Relaxed structures: Ba5Mg4Ga

The outermost plane of Ga on both faces of a (110) film of Ba5Mg4Ga was replaced by Al, Ge or Sn. The film has 30 atoms in its cell. They relaxed, at the in-plane lattice that an earlier step gave it.

A (110) film of Ba5Mg4Ga, about 9 Å thick ({110} on the underlying cubic axes), relaxed in PBEsol:
30
Lattice="21.8419 0 0 0 5.8585 0 0 0 18.8591" pbc="T T F"
Ba 0 2.929 6.36
Ba 4.46 2.929 6.368
Ba 17.382 2.929 6.368
Ba 9.018 2.929 6.563
Ba 12.824 2.929 6.563
Mg 2.212 0 6.713
Ga 10.921 0 6.728
Mg 19.63 0 6.713
Mg 6.715 0 6.769
Mg 15.127 0 6.769
Ba 0 0 9.43
Ba 4.432 0 9.43
Ba 9.019 0 9.43
Ba 12.823 0 9.43
Ba 17.41 0 9.43
Mg 2.239 2.929 9.43
Mg 6.639 2.929 9.43
Ga 10.921 2.929 9.43
Mg 15.203 2.929 9.43
Mg 19.602 2.929 9.43
Mg 2.212 0 12.147
Mg 6.715 0 12.09
Ga 10.921 0 12.131
Mg 15.127 0 12.09
Mg 19.63 0 12.147
Ba 9.018 2.929 12.296
Ba 12.824 2.929 12.296
Ba 0 2.929 12.499
Ba 4.46 2.929 12.491
Ba 17.382 2.929 12.491

A (110) film of Ba5Mg4Ga, about 9 Å thick ({110} on the underlying cubic axes), relaxed in r2SCAN:
30
Lattice="21.8419 0 0 0 5.8585 0 0 0 18.8591" pbc="T T F"
Ba 0 2.929 6.268
Ba 4.458 2.929 6.27
Ba 17.384 2.929 6.27
Ba 9.013 2.929 6.475
Ba 12.829 2.929 6.475
Mg 2.208 0 6.651
Mg 6.71 0 6.698
Ga 10.921 0 6.661
Mg 15.132 0 6.698
Mg 19.634 0 6.651
Ba 0 0 9.43
Ba 4.443 0 9.43
Ba 9.008 0 9.43
Ba 12.834 0 9.43
Ba 17.399 0 9.43
Mg 2.243 2.929 9.43
Mg 6.636 2.929 9.43
Ga 10.921 2.929 9.43
Mg 15.206 2.929 9.43
Mg 19.599 2.929 9.43
Mg 2.208 0 12.209
Mg 6.71 0 12.161
Ga 10.921 0 12.198
Mg 15.132 0 12.161
Mg 19.634 0 12.209
Ba 9.013 2.929 12.384
Ba 12.829 2.929 12.384
Ba 0 2.929 12.592
Ba 4.458 2.929 12.59
Ba 17.384 2.929 12.59

A (110) film of Ba5Mg4Ga, about 9 Å thick ({110} on the underlying cubic axes), with Al for the outermost Ga, relaxed in PBEsol:
30
Lattice="21.8419 0 0 0 5.8585 0 0 0 19.139" pbc="T T F"
Ba 0 2.929 6.5
Ba 4.453 2.929 6.505
Ba 17.389 2.929 6.505
Ba 8.993 2.929 6.691
Ba 12.849 2.929 6.691
Al 10.921 0 6.798
Mg 2.208 0 6.853
Mg 6.718 0 6.899
Mg 15.124 0 6.899
Mg 19.634 0 6.853
Ba 0 0 9.569
Ba 4.437 0 9.569
Ba 9.007 0 9.569
Ba 12.835 0 9.569
Ba 17.405 0 9.569
Mg 2.244 2.929 9.569
Mg 6.626 2.929 9.569
Ga 10.921 2.929 9.569
Mg 15.216 2.929 9.569
Mg 19.598 2.929 9.569
Mg 6.718 0 12.24
Mg 15.124 0 12.24
Mg 2.208 0 12.286
Al 10.921 0 12.341
Mg 19.634 0 12.286
Ba 8.993 2.929 12.448
Ba 12.849 2.929 12.448
Ba 0 2.929 12.639
Ba 4.453 2.929 12.634
Ba 17.389 2.929 12.634

A (110) film of Ba5Mg4Ga, about 9 Å thick ({110} on the underlying cubic axes), with Al for the outermost Ga, relaxed in r2SCAN:
30
Lattice="21.8419 0 0 0 5.8585 0 0 0 19.139" pbc="T T F"
Ba 0 2.929 6.405
Ba 4.448 2.929 6.406
Ba 17.394 2.929 6.406
Ba 8.983 2.929 6.596
Ba 12.859 2.929 6.596
Al 10.921 0 6.716
Mg 2.201 0 6.789
Mg 6.708 0 6.833
Mg 15.134 0 6.833
Mg 19.641 0 6.789
Ba 0 0 9.569
Ba 4.443 0 9.569
Ba 8.997 0 9.569
Ba 12.845 0 9.569
Ba 17.399 0 9.569
Mg 2.244 2.929 9.569
Mg 6.622 2.929 9.569
Ga 10.921 2.929 9.569
Mg 15.22 2.929 9.569
Mg 19.598 2.929 9.569
Mg 2.201 0 12.35
Mg 6.708 0 12.306
Mg 15.134 0 12.306
Mg 19.641 0 12.35
Al 10.921 0 12.423
Ba 8.983 2.929 12.543
Ba 12.859 2.929 12.543
Ba 0 2.929 12.734
Ba 4.448 2.929 12.733
Ba 17.394 2.929 12.733

A (110) film of Ba5Mg4Ga, about 9 Å thick ({110} on the underlying cubic axes), with Ge for the outermost Ga, relaxed in PBEsol:
30
Lattice="21.8419 0 0 0 5.8585 0 0 0 19.139" pbc="T T F"
Ba 0 2.929 6.523
Ba 4.46 2.929 6.503
Ba 17.382 2.929 6.503
Ba 9.041 2.929 6.704
Ba 12.801 2.929 6.704
Mg 2.208 0 6.857
Mg 6.686 0 6.869
Ge 10.921 0 6.94
Mg 15.155 0 6.869
Mg 19.634 0 6.857
Ba 0 0 9.569
Ba 4.442 0 9.569
Ba 8.944 0 9.569
Ba 12.898 0 9.569
Ba 17.4 0 9.569
Mg 2.257 2.929 9.569
Mg 6.605 2.929 9.569
Ga 10.921 2.929 9.569
Mg 15.237 2.929 9.569
Mg 19.585 2.929 9.569
Ge 10.921 0 12.199
Mg 2.208 0 12.282
Mg 6.686 0 12.27
Mg 15.155 0 12.27
Mg 19.634 0 12.282
Ba 9.041 2.929 12.435
Ba 12.801 2.929 12.435
Ba 0 2.929 12.616
Ba 4.46 2.929 12.636
Ba 17.382 2.929 12.636

A (110) film of Ba5Mg4Ga, about 9 Å thick ({110} on the underlying cubic axes), with Ge for the outermost Ga, relaxed in r2SCAN:
30
Lattice="21.8419 0 0 0 5.8585 0 0 0 19.139" pbc="T T F"
Ba 0 2.929 6.432
Ba 4.459 2.929 6.404
Ba 17.383 2.929 6.404
Ba 9.03 2.929 6.607
Ba 12.811 2.929 6.607
Mg 2.201 0 6.795
Mg 6.677 0 6.807
Mg 15.165 0 6.807
Mg 19.641 0 6.795
Ge 10.921 0 6.866
Ba 0 0 9.569
Ba 4.448 0 9.569
Ba 8.946 0 9.569
Ba 12.896 0 9.569
Ba 17.394 0 9.569
Mg 2.273 2.929 9.569
Mg 6.596 2.929 9.569
Ga 10.921 2.929 9.569
Mg 15.246 2.929 9.569
Mg 19.568 2.929 9.569
Mg 2.201 0 12.344
Mg 6.677 0 12.332
Ge 10.921 0 12.273
Mg 15.165 0 12.332
Mg 19.641 0 12.344
Ba 9.03 2.929 12.531
Ba 12.811 2.929 12.531
Ba 0 2.929 12.707
Ba 4.459 2.929 12.735
Ba 17.383 2.929 12.735

A (110) film of Ba5Mg4Ga, about 9 Å thick ({110} on the underlying cubic axes), with Sn for the outermost Ga, relaxed in PBEsol:
30
Lattice="21.8419 0 0 0 5.8585 0 0 0 19.139" pbc="T T F"
Ba 0 2.929 6.518
Ba 4.423 2.929 6.493
Ba 17.419 2.929 6.493
Ba 8.951 2.929 6.663
Ba 12.891 2.929 6.663
Mg 2.192 0 6.848
Sn 10.921 0 6.78
Mg 19.649 0 6.848
Mg 6.635 0 6.851
Mg 15.207 0 6.851
Ba 0 0 9.569
Ba 4.423 0 9.569
Ba 8.877 0 9.569
Ba 12.965 0 9.569
Ba 17.419 0 9.569
Mg 2.249 2.929 9.569
Mg 6.551 2.929 9.569
Ga 10.921 2.929 9.569
Mg 15.291 2.929 9.569
Mg 19.593 2.929 9.569
Mg 2.192 0 12.291
Mg 6.635 0 12.288
Mg 15.207 0 12.288
Mg 19.649 0 12.291
Sn 10.921 0 12.359
Ba 8.951 2.929 12.476
Ba 12.891 2.929 12.476
Ba 0 2.929 12.621
Ba 4.423 2.929 12.646
Ba 17.419 2.929 12.646

A (110) film of Ba5Mg4Ga, about 9 Å thick ({110} on the underlying cubic axes), with Sn for the outermost Ga, relaxed in r2SCAN:
30
Lattice="21.8419 0 0 0 5.8585 0 0 0 19.139" pbc="T T F"
Ba 0 2.929 6.424
Ba 4.417 2.929 6.394
Ba 17.425 2.929 6.394
Ba 8.93 2.929 6.551
Ba 12.912 2.929 6.551
Sn 10.921 0 6.693
Mg 2.182 0 6.784
Mg 6.619 0 6.801
Mg 15.222 0 6.801
Mg 19.66 0 6.784
Ba 0 0 9.569
Ba 4.42 0 9.569
Ba 8.888 0 9.569
Ba 12.954 0 9.569
Ba 17.422 0 9.569
Mg 2.26 2.929 9.569
Mg 6.543 2.929 9.569
Ga 10.921 2.929 9.569
Mg 15.299 2.929 9.569
Mg 19.582 2.929 9.569
Mg 6.619 0 12.338
Mg 15.222 0 12.338
Mg 2.182 0 12.355
Sn 10.921 0 12.446
Mg 19.66 0 12.355
Ba 8.93 2.929 12.588
Ba 12.912 2.929 12.588
Ba 0 2.929 12.714
Ba 4.417 2.929 12.745
Ba 17.425 2.929 12.745
